Orthorhombic TaAu from first principles

The starting structure is a calculated one from the Alexandria database (agm002321413).

Method
Our DFT code relaxed the cell in r2SCAN, with our DFT code's soft PAW datasets, plane waves to 500 eV, Gaussian smearing of 0.1 eV. A copy was also relaxed with PBEsol (our DFT code).

Computing times, on virtual CPUs of a shared AMD EPYC server
Method | k-points | One run
r2SCAN (our DFT code) | 12×11×7 | 53 s on 1 CPU
PBEsol (our DFT code) | 12×11×7 | 29 s on 1 CPU
rSCAN (Quantum ESPRESSO) | 12×11×7 | not given
rMS-RPBEl (VASP) | 12×11×7 | not given
HSE06 (our DFT code) | 10×9×6 | 39 s on 4 CPUs
HSE03 (our DFT code) | 10×9×6 | 38 s on 4 CPUs
One run is the wall time to compute the 4-atom cell from scratch, at fixed geometry with those k-points, plus any analysis of its bands, orbitals and charges, which differs between methods.

The plasma energy is the unscreened one, from the bands' slopes on the Fermi surface, which was sampled on a fine grid of its own, and not on the k-mesh. It is not the plasmon's energy, which is shifted by transitions between bands. Among metals that have been measured, Drude fits to optical data mostly come within 10% of such values for simple and noble metals. They are up to about 40% lower for transition metals and their compounds, and lower still for strongly correlated ones. The mean over directions is a root mean square. Spin-orbit coupling can matter with Au and Ta: in tests on metals with 5d elements, it lowered the plasma energy by 5% typically and 17% at most. The resistivity is only the part that phonons cause in a perfect, ordered crystal, by the Boltzmann equation with harmonic phonons and no thermal expansion. In tests, half of 74 compounds measured 1.1 to 2 times r2SCAN's value, or 1.2 to 2.1 times PBEsol's, in part from their defects. A quarter measured more, carbides often several times as much, and a few about a third less than was computed. Spin-orbit coupling is left out, and can matter with Au or Ta: in tests with Ta, W, Re, Ir and Pt, leaving it out put the resistivity 4 to 36% low. The mean over directions is the inverse of the mean conductivity, and is near a polycrystal's value.

Structure
The crystal is orthorhombic (Pmmn). Its primitive cell in POSCAR format:
TaAu
1.0
3.138 0 0
0 3.7007 0
0 0 6.033
Ta Au
2 2
Direct
0 0 0.1309
0.5 0.5 0.8691
0 0 0.6258
0.5 0.5 0.3742

Properties
Formation energy (eV/atom): r2SCAN gives −0.114, PBEsol gives −0.127
Volume per atom (Å³): r2SCAN gives 17.52, PBEsol gives 17.19
Resistivity from phonons at 300 K (mean over directions), in μΩ cm: r2SCAN gives 23.1, PBEsol gives 23.0
Drude plasma energy (mean over directions), in eV: r2SCAN gives 4.35, PBEsol gives 4.19

It has no band gap in r2SCAN, and the states at the Fermi level are mainly Ta d. It has none in HSE06 or HSE03 either. The force field EAM has no result, as it relaxes the parent to another structure.

Stability
At 0 K, r2SCAN finds no imaginary vibration in a supercell of 128 atoms.